Relaxed structures: BaTa2O6

Films of BaTa2O6 were cut with (11-20) or (10-11) faces. Each has the bulk's composition, and bare surfaces. Indices refer to the conventional cell of the ordered crystal (P-31m). The in-plane lattice was held at the bulk's, and all atoms relaxed.

The (11-20) surface of BaTa2O6 (P-31m), 10.7 Å film, relaxed in r2SCAN (VASP):
36
Lattice="5.6751 0 0 0 9.2853 0 0 0 23.1032" pbc="T T F"
O 1.771 2.753 6.476
O 1.771 6.532 6.476
O 3.658 0 7.392
O 1.154 0 7.525
Ta 2.396 1.532 7.636
Ba 0.181 4.643 7.575
Ta 2.396 7.753 7.636
O 3.873 2.591 8.565
O 3.873 6.694 8.565
O 1.532 1.95 9.313
O 1.532 7.335 9.313
O 1.858 4.643 9.536
Ba 5.4 0 9.806
Ta 2.933 3.102 10.222
Ta 2.933 6.183 10.222
O 4.071 4.643 10.733
O 3.867 1.685 11.231
O 3.867 7.6 11.231
O 1.808 2.957 11.872
O 1.808 6.328 11.872
O 1.604 0 12.37
Ta 2.742 1.54 12.881
Ta 2.742 7.745 12.881
Ba 0.276 4.643 13.298
O 3.817 0 13.567
O 4.143 2.692 13.79
O 4.143 6.593 13.79
O 1.802 2.052 14.539
O 1.802 7.234 14.539
Ba 5.494 0 15.528
Ta 3.279 3.11 15.467
Ta 3.279 6.175 15.467
O 4.522 4.643 15.579
O 2.017 4.643 15.711
O 3.904 1.89 16.628
O 3.904 7.396 16.628

The (11-20) surface of BaTa2O6 (P-31m), 10.7 Å film, relaxed in PBEsol (VASP):
36
Lattice="5.6258 0 0 0 9.2489 0 0 0 23.1032" pbc="T T F"
O 1.722 2.759 6.501
O 1.722 6.49 6.501
O 3.617 0 7.413
O 1.108 0 7.532
Ba 0.198 4.624 7.57
Ta 2.353 1.528 7.658
Ta 2.353 7.721 7.658
O 3.835 2.575 8.57
O 3.835 6.674 8.57
O 1.492 1.933 9.333
O 1.492 7.316 9.333
O 1.828 4.624 9.526
Ba 5.317 0 9.767
Ta 2.902 3.091 10.23
Ta 2.902 6.157 10.23
O 4.035 4.624 10.745
O 3.844 1.671 11.227
O 3.844 7.578 11.227
O 1.782 2.954 11.877
O 1.782 6.295 11.877
O 1.591 0 12.358
Ta 2.724 1.533 12.873
Ta 2.724 7.716 12.873
Ba 0.309 4.624 13.336
O 3.798 0 13.577
O 4.134 2.692 13.77
O 4.134 6.557 13.77
O 1.79 2.05 14.533
O 1.79 7.199 14.533
Ta 3.273 3.096 15.445
Ta 3.273 6.153 15.445
Ba 5.428 0 15.533
O 4.518 4.624 15.571
O 2.009 4.624 15.691
O 3.904 1.866 16.602
O 3.904 7.383 16.602

The (10-11) surface of BaTa2O6 (P-31m), 10.7 Å film, relaxed in r2SCAN (VASP):
27
Lattice="5.3609 0 0 -2.6804 7.3322 0 0 0 22.3383" pbc="T T F"
O -0.56 4.419 6.405
O -1.583 7.172 6.535
O 3.669 0.462 7.164
Ta -0.144 5.982 7.207
Ba 2.784 3.066 7.624
O 1.62 5.473 7.921
Ta 2.59 7.251 8.032
O 0.539 1.696 8.632
O -1.168 5.983 8.769
O 2.064 7.281 10.015
O 3.74 2.82 10.087
Ta 0.001 1.7 10.589
O 1.059 3.429 10.856
Ba 0 5.913 11.169
O 1.622 1.064 11.482
Ta 2.679 2.793 11.749
O 4.301 1.673 12.251
O 3.297 4.544 12.324
O 1.168 5.842 13.569
O 2.142 2.797 13.706
Ta 2.771 4.574 14.306
O -1.62 6.352 14.417
Ba -0.103 1.427 14.714
Ta 0.144 5.843 15.132
O -0.989 4.03 15.174
O 1.583 4.653 15.804
O 3.241 0.074 15.933

The (10-11) surface of BaTa2O6 (P-31m), 10.7 Å film, relaxed in PBEsol (VASP):
27
Lattice="5.3399 0 0 -2.6699 7.2826 0 0 0 22.3383" pbc="T T F"
O -0.594 4.37 6.428
O -1.581 7.12 6.54
O 3.641 0.465 7.176
Ta -0.153 5.936 7.223
Ba 2.802 3.047 7.657
O 1.615 5.416 7.916
Ta 2.573 7.198 8.04
O 0.537 1.693 8.635
O -1.168 5.938 8.79
O 2.041 7.221 10.015
O 3.726 2.814 10.089
Ta 0.002 1.69 10.584
O 1.049 3.418 10.865
Ba 0 5.873 11.169
O 1.62 1.044 11.473
Ta 2.668 2.772 11.754
O 4.284 1.649 12.249
O 3.299 4.524 12.324
O 1.168 5.807 13.548
O 2.133 2.769 13.703
Ta 2.767 4.547 14.299
O -1.615 6.329 14.423
Ba -0.132 1.415 14.681
Ta 0.153 5.809 15.116
O -0.971 3.997 15.163
O 1.581 4.625 15.798
O 3.264 0.092 15.91
